Relaxed structures: Ga7P2As2Sb3

In Ga7P2As2Sb3, every As atom was replaced by N or Bi. Each began in the structure of Ga7P2As2Sb3, and the atoms and the lattice relaxed within its symmetry.

Ga7P2N2Sb3 (R3m), unstable to distortion according to a learned potential, relaxed in r2SCAN (VASP):
{"group": "R3m", "cell": {"a": 3.896, "c": 67.317}, "sites": [["Ga", "3a", 0, 0, 0.1108], ["Ga", "3a", 0, 0, 0.2489], ["Ga", "3a", 0, 0, 0.4081], ["Ga", "3a", 0, 0, 0.5258], ["Ga", "3a", 0, 0, 0.6848], ["Ga", "3a", 0, 0, 0.8127], ["Ga", "3a", 0, 0, 0.9618], ["N", "3a", 0, 0, 0.1393], ["N", "3a", 0, 0, 0.4365], ["P", "3a", 0, 0, 0.2837], ["P", "3a", 0, 0, 0.8481], ["Sb", "3a", 0, 0, 0.0011], ["Sb", "3a", 0, 0, 0.5652], ["Sb", "3a", 0, 0, 0.7233]]}

Ga7P2N2Sb3 (R3m), unstable to distortion according to a learned potential, relaxed in PBEsol (VASP):
{"group": "R3m", "cell": {"a": 3.872, "c": 67.438}, "sites": [["Ga", "3a", 0, 0, 0.1109], ["Ga", "3a", 0, 0, 0.249], ["Ga", "3a", 0, 0, 0.4086], ["Ga", "3a", 0, 0, 0.5254], ["Ga", "3a", 0, 0, 0.6851], ["Ga", "3a", 0, 0, 0.8124], ["Ga", "3a", 0, 0, 0.9618], ["N", "3a", 0, 0, 0.1394], ["N", "3a", 0, 0, 0.4367], ["P", "3a", 0, 0, 0.2837], ["P", "3a", 0, 0, 0.8478], ["Sb", "3a", 0, 0, 0.0009], ["Sb", "3a", 0, 0, 0.5649], ["Sb", "3a", 0, 0, 0.7234]]}

Ga7P2Bi2Sb3 (R3m), relaxed in PBEsol (VASP):
{"group": "R3m", "cell": {"a": 4.232, "c": 72.829}, "sites": [["Bi", "3a", 0, 0, 0.5716], ["Bi", "3a", 0, 0, 0.8533], ["Ga", "3a", 0, 0, 0.0406], ["Ga", "3a", 0, 0, 0.1719], ["Ga", "3a", 0, 0, 0.3248], ["Ga", "3a", 0, 0, 0.4641], ["Ga", "3a", 0, 0, 0.6091], ["Ga", "3a", 0, 0, 0.7483], ["Ga", "3a", 0, 0, 0.8904], ["P", "3a", 0, 0, 0.1397], ["P", "3a", 0, 0, 0.7159], ["Sb", "3a", 0, 0, 0.004], ["Sb", "3a", 0, 0, 0.2884], ["Sb", "3a", 0, 0, 0.4277]]}
